Magnetic moments of Mo3Co3C (Fd-3m)

The starting structure is Materials Project mp-1194380.

VASP relaxed the atoms and the lattice in PBE, with PBE PAW potentials (C, Co, Mo_pv), a 520 eV cutoff, Gaussian smearing of 0.1 eV and 4×4×4 k-points along the computed cell's own vectors. The spins are collinear and spin–orbit coupling is left out, so no moment has an orbital part. An atom's moment is the part within a sphere round it, so the atoms' moments needn't add up to the cell's. In a test, such moments on V to Ni lay typically 0.2 to 0.4 μB from measured ordered moments. In a test, a search of spin orders like the one below ended with antiparallel spins for three in four known antiferromagnets, and with parallel ones for seven in eight ferromagnets.

Computing times, on virtual CPUs of a shared server
Method | k-points | Work | Runs | Total CPU time
PBE (VASP) | 4×4×4 | 1 cell of 28 atoms, relaxed | 5 | 5.4 h
A total includes any relaxation, mostly from another method's geometry, and further runs for band edges, spin states, other properties or references, whose cells and meshes can differ.

The PBE formation energy is against the pure elements, each relaxed by the same method, and has no fitted corrections. In a test on known compounds, such values lay typically 0.05 eV per atom from measured enthalpies, and over 0.18 in one case of ten. It doesn't show whether the crystal is stable against other compounds.

The crystal is cubic (Fd-3m). Its 28-atom cell in extended XYZ format, in Å:
28
Lattice="0 5.5192 5.5192 5.5192 0 5.5192 5.5192 5.5192 0" pbc="T T T"
C 1.38 4.139 4.139
C 4.139 1.38 4.139
C 4.139 4.139 1.38
C 1.38 1.38 1.38
Co 6.899 4.139 4.139
Co 4.139 6.899 4.139
Co 4.139 4.139 6.899
Co 6.899 6.899 6.899
Co 4.636 6.402 6.402
Co 6.402 4.636 6.402
Co 6.402 6.402 4.636
Co 4.636 4.636 4.636
Co 9.162 7.395 7.395
Co 7.395 9.162 7.395
Co 7.395 7.395 9.162
Co 9.162 9.162 9.162
Mo 5.519 5.519 8.819
Mo 5.519 5.519 2.219
Mo 5.519 8.819 5.519
Mo 5.519 2.219 5.519
Mo 8.819 5.519 5.519
Mo 2.219 5.519 5.519
Mo 2.76 2.76 4.978
Mo 2.76 2.76 0.541
Mo 2.76 4.978 2.76
Mo 2.76 0.541 2.76
Mo 4.978 2.76 2.76
Mo 0.541 2.76 2.76

Spin moments in μB, in the same order of atoms:
PBE: 0.00 0.00 0.00 0.00 1.14 1.14 1.14 1.14 1.06 1.06 1.06 1.06 1.06 1.06 1.06 1.06 0.03 0.03 0.03 0.03 0.03 0.03 0.03 0.03 0.03 0.03 0.03 0.03

Property | Method and value
Net spin moment of the 28-atom cell | PBE gives 13.48 μB
Formation energy | PBE gives −0.047 eV/atom
Volume | PBE gives 12.01 Å³ per atom

In PBE the state given has parallel spins, and no gap or one of under 0.1 eV. Its spins started with sizes of 2.5 μB on Co. The crystal was first relaxed from a start with parallel spins, and two other patterns of signs were then tried at that geometry. The first state is the one given. The nearest other had antiparallel spins that don't cancel, with a net moment of 1.10 μB for this cell, and lay 42 meV per atom of Co above it. An order that wasn't tried may lie lower. The relaxation kept the symmetry of the atoms and their starting spins. Any distortions of under 0.02 Å were then averaged out.

The measured lattice constant a is 11.0576 Å at 295 K (AlShibane et al., 2017; one of 2 reports), while PBE gives 11.038 Å.